Relaxed structures: MgTiTa2O8

One point defect at a time was put into MgTiTa2O8: O vacancy (next to 2 Ta and 1 Ti); Ta vacancy (8-fold site). The perfect cell has 48 atoms. Its lattice was held, and the atoms relaxed.

MgTiTa2O8 (C2), relaxed in HSE06:
{"group": "C2", "cell": {"a": 6.57, "b": 10.497, "c": 4.835, "beta": 131.83}, "sites": [["Mg", "2b", 0, 0.3895, 0.5], ["O", "4c", 0.1674, 0.9603, 0.3936], ["O", "4c", 0.1988, 0.5475, 0.9514], ["O", "4c", 0.2289, 0.2834, 0.9963], ["O", "4c", 0.2387, 0.7043, 0.5007], ["Ta", "2a", 0, 0.1203, 0], ["Ta", "2b", 0, 0.8523, 0.5], ["Ti", "2a", 0, 0.6471, 0]]}

A neutral O vacancy (next to 2 Ta and 1 Ti) in MgTiTa2O8 (C2), 48-atom cell, relaxed in HSE06:
47
Lattice="-7.2055 0 0.1534 -3.353 -5.2487 6.6422 -3.353 5.2487 6.6422" pbc="T T T"
O -3.736 -0.502 1.559
Mg -5.369 1.118 1.725
O -6.914 -0.523 1.968
O -2.078 0.427 3.166
O -5.254 -2.172 3.312
Ta -3.471 -1.266 3.397
O -8.872 -2.132 3.54
Ti -7.039 -1.561 3.461
O -4.901 0.447 3.535
O -3.429 -2.972 4.844
O -6.944 2.27 4.757
O -7.107 -0.497 4.894
Ta -5.207 1.489 5.037
O -3.444 2.294 5.037
Ta -8.809 -3.68 5.11
Mg -8.817 1.334 5.084
O -6.978 -2.989 5.181
O -3.357 -0.494 5.189
O -9.149 -4.838 6.544
O -8.759 -2.124 6.629
O -5.568 0.44 6.555
Ta -6.954 -1.245 6.742
O -8.743 3.077 6.738
O -5.14 3.087 6.657
O -5.158 -2.135 6.808
Ti -10.559 -1.539 6.837
Ti -6.94 3.7 6.779
Ta -10.562 3.983 6.82
O -4.749 -4.804 6.948
O -8.391 0.442 6.857
O -6.964 -2.974 8.255
O -10.659 -0.47 8.259
Mg -5.067 1.201 8.333
O -10.458 2.247 8.302
Ta -5.121 -3.639 8.382
Ta -8.667 1.485 8.393
O -6.878 2.265 8.449
O -6.796 -0.498 8.514
O -10.437 -2.934 8.606
O -8.945 0.31 9.848
O -5.07 -2.143 9.905
Ti -6.965 -1.537 10.044
Ta -10.453 -1.265 10.103
O -11.821 0.424 10.302
O -7.049 -0.496 11.525
Mg -8.554 1.089 11.711
O -10.151 -0.537 11.911

A neutral Ta vacancy (8-fold site) in MgTiTa2O8 (C2), 48-atom cell, spin-polarized, relaxed in HSE06:
{"group": "C2", "cell": {"a": 14.881, "b": 10.497, "c": 7.207, "beta": 118.0}, "sites": [["Mg", "4c", 0.1162, 0.8869, 0.371], ["Mg", "4c", 0.1265, 0.4033, 0.8723], ["O", "4c", 0.0035, 0.7358, 0.181], ["O", "4c", 0.0171, 0.2064, 0.2676], ["O", "4c", 0.0193, 0.4583, 0.2256], ["O", "4c", 0.0298, 0.9732, 0.8572], ["O", "4c", 0.103, 0.0334, 0.5708], ["O", "4c", 0.1034, 0.3007, 0.0954], ["O", "4c", 0.1204, 0.7744, 0.6293], ["O", "4c", 0.1239, 0.2688, 0.6468], ["O", "4c", 0.1305, 0.5627, 0.0775], ["O", "4c", 0.1404, 0.5007, 0.6302], ["O", "4c", 0.1435, 0.0663, 0.1842], ["O", "4c", 0.1772, 0.8016, 0.1828], ["O", "4c", 0.2283, 0.9666, 0.9346], ["O", "4c", 0.2299, 0.1937, 0.4728], ["O", "4c", 0.2407, 0.4506, 0.4181], ["O", "4c", 0.2495, 0.7009, 0.9783], ["Ta", "2a", 0, 0.1308, 0], ["Ta", "4c", 0.1307, 0.3617, 0.4086], ["Ta", "4c", 0.1307, 0.844, 0.8964], ["Ta", "4c", 0.2351, 0.1179, 0.7462], ["Ti", "2a", 0, 0.6043, 0], ["Ti", "2b", 0, 0.1472, 0.5], ["Ti", "4c", 0.2142, 0.6406, 0.706]]}
